Relaxed structures: Pt6Ni5Al

The amount of Ir in Pt6Ni5Al was varied, by putting it in place of one Pt atom (next to 1 Al, 7 Ni and 4 Pt) in cells of 24 and 12 atoms. In each cell the atoms and the lattice relaxed.

Pt6Ni5Al (C2/m), spin-polarized, relaxed in r2SCAN:
{"group": "C2/m", "cell": {"a": 13.031, "b": 5.47, "c": 4.489, "beta": 94.53}, "sites": [["Al", "2b", 0, 0.5, 0], ["Ni", "2a", 0, 0, 0], ["Ni", "4i", 0.167, 0, 0.6638], ["Ni", "4i", 0.1671, 0.5, 0.6614], ["Pt", "4h", 0, 0.2499, 0.5], ["Pt", "8j", 0.1661, 0.2492, 0.1625]]}

Pt6Ni5Al (C2/m), spin-polarized, relaxed in HSE06 (doubtful):
{"group": "C2/m", "cell": {"a": 13.187, "b": 5.575, "c": 4.512, "beta": 96.0}, "sites": [["Al", "2b", 0, 0.5, 0], ["Ni", "2a", 0, 0, 0], ["Ni", "4i", 0.1685, 0, 0.6563], ["Ni", "4i", 0.17, 0.5, 0.6553], ["Pt", "4h", 0, 0.2523, 0.5], ["Pt", "8j", 0.1637, 0.2498, 0.1533]]}

Ir substituting for Pt (next to 1 Al, 7 Ni and 4 Pt) in Pt6Ni5Al (C2/m), 8.33% Ir, spin-polarized, relaxed in r2SCAN:
24
Lattice="-6.5101 -2.7303 0.0128 0.3431 5.4586 -4.4726 0.3424 -5.4608 -4.4753" pbc="T T T"
Pt -3.713 -1.375 -8.203
Ni -1.61 -2.741 -7.417
Ni -1.611 -0.007 -7.429
Pt 0.51 -1.359 -6.721
Pt 0.493 1.366 -6.742
Ni -3.894 -0.025 -5.961
Ni -3.887 -2.72 -5.95
Pt -1.762 -4.106 -5.196
Pt -1.771 -1.362 -5.187
Pt -1.765 1.36 -5.196
Al -6.159 -5.454 -4.477
Ni -6.142 -2.709 -4.478
Al -6.157 -0.013 -4.475
Pt -4.058 -4.081 -3.727
Ir -4.043 -1.38 -3.722
Pt -4.058 1.351 -3.734
Ni -1.975 -2.707 -2.952
Ni -1.961 -0.006 -2.959
Pt -6.331 -1.363 -2.24
Pt 0.168 -1.366 -2.248
Ni -4.221 -2.713 -1.503
Ni -4.211 -0.017 -1.515
Pt -2.094 -1.361 -0.701
Ni -6.496 -2.731 -0.002

Ir substituting for Pt (next to 1 Al, 7 Ni and 4 Pt) in Pt6Ni5Al (C2/m), 8.33% Ir, spin-polarized, relaxed in PBEsol:
24
Lattice="-6.4653 -2.7009 -0.0127 0.3219 5.4033 -4.4496 0.3243 -5.4062 -4.453" pbc="T T T"
Pt -3.717 -1.36 -8.177
Ni -1.622 -2.708 -7.387
Ni -1.628 -0.002 -7.409
Pt 0.481 -1.343 -6.686
Pt 0.465 1.344 -6.702
Ni -3.894 -0.028 -5.953
Ni -3.892 -2.687 -5.934
Pt -1.771 -4.057 -5.18
Pt -1.786 -1.345 -5.174
Pt -1.778 1.349 -5.18
Al -6.134 -5.398 -4.479
Ni -6.114 -2.682 -4.48
Al -6.138 -0.006 -4.475
Pt -4.04 -4.039 -3.726
Ir -4.024 -1.365 -3.718
Pt -4.039 1.332 -3.727
Ni -1.955 -0.012 -2.958
Ni -1.961 -2.685 -2.941
Pt -6.295 -1.358 -2.255
Pt 0.161 -1.344 -2.232
Ni -4.2 -2.685 -1.503
Ni -4.191 -0.018 -1.529
Pt -2.093 -1.347 -0.716
Ni -6.452 -2.703 -0.024

Ir substituting for Pt (next to 1 Al, 7 Ni and 4 Pt) in Pt6Ni5Al (C2/m), 8.33% Ir, spin-polarized, relaxed in HSE06 (doubtful):
24
Lattice="-6.5899 -2.7884 0.1156 0.415 5.582 -4.4597 0.4265 -5.5989 -4.4794" pbc="T T T"
Pt -3.64 -1.402 -8.163
Ni -1.527 -0.007 -7.36
Ni -1.572 -2.822 -7.34
Pt 0.614 -1.429 -6.747
Pt 0.595 1.382 -6.741
Ni -3.835 -2.767 -5.909
Ni -3.8 -0.02 -5.913
Pt -1.686 -4.2 -5.117
Pt -1.675 -1.39 -5.097
Pt -1.673 1.396 -5.099
Al -6.163 -5.574 -4.366
Ni -6.141 -2.782 -4.377
Al -6.134 -0.035 -4.378
Pt -4.075 -4.205 -3.704
Ir -4.066 -1.42 -3.721
Pt -4.057 1.4 -3.68
Ni -1.991 -2.774 -2.883
Ni -1.949 -0.026 -2.877
Pt -6.364 -4.189 -2.129
Pt -6.366 -1.378 -2.106
Ni -4.231 -2.794 -1.459
Ni -4.176 0.005 -1.474
Pt -2.097 -1.408 -0.639
Ni -6.575 -2.791 0.096

Ir substituting for Pt (next to 1 Al, 7 Ni and 4 Pt) in Pt6Ni5Al (C2/m), 16.7% Ir, spin-polarized, relaxed in r2SCAN:
12
Lattice="0.3439 -0.002 -4.4683 0.0006 -5.4499 -0.0024 -6.5053 2.7256 0.0167" pbc="T T T"
Ir -4.035 -1.383 -3.71
Pt -4.052 1.358 -3.717
Ni -1.977 -2.711 -2.935
Ni -1.965 -0.01 -2.945
Pt 0.162 -4.082 -2.279
Pt 0.167 -1.356 -2.256
Ni -4.224 -2.691 -1.483
Ni -4.225 -0.046 -1.493
Pt -2.105 -4.096 -0.718
Pt -2.098 -1.358 -0.691
Ni -6.469 -2.702 -0.016
Al -6.487 -0.003 -0.014

Ir substituting for Pt (next to 1 Al, 7 Ni and 4 Pt) in Pt6Ni5Al (C2/m), 16.7% Ir, spin-polarized, relaxed in PBEsol:
12
Lattice="0.3201 -0.0031 -4.4416 0.0032 -5.3948 -0.0036 -6.4601 2.7013 -0.0139" pbc="T T T"
Ir -4.021 -1.366 -3.712
Pt -4.037 1.342 -3.718
Ni -1.964 -2.686 -2.922
Ni -1.971 -0.011 -2.942
Pt 0.153 -4.052 -2.268
Pt 0.152 -1.342 -2.237
Ni -4.206 -2.662 -1.491
Ni -4.201 -0.043 -1.514
Pt -2.088 -4.045 -0.724
Pt -2.098 -1.34 -0.699
Ni -6.414 -2.677 -0.044
Al -6.445 0.006 -0.043

Ir substituting for Pt (next to 1 Al, 7 Ni and 4 Pt) in Pt6Ni5Al (C2/m), 16.7% Ir, spin-polarized, relaxed in HSE06 (doubtful):
12
Lattice="0.4311 -0.0111 -4.4492 0.0121 -5.5892 -0.0126 -6.6051 2.809 0.1414" pbc="T T T"
Ir -4.067 -1.416 -3.667
Pt -4.056 1.408 -3.655
Ni -1.979 -2.783 -2.867
Ni -1.959 -0.025 -2.868
Pt 0.208 -4.175 -2.263
Pt 0.212 -1.42 -2.25
Ni -4.237 -2.75 -1.429
Ni -4.218 -0.027 -1.425
Pt -2.103 -4.197 -0.625
Pt -2.075 -1.387 -0.645
Ni -6.555 -2.763 0.097
Al -6.568 0.003 0.117
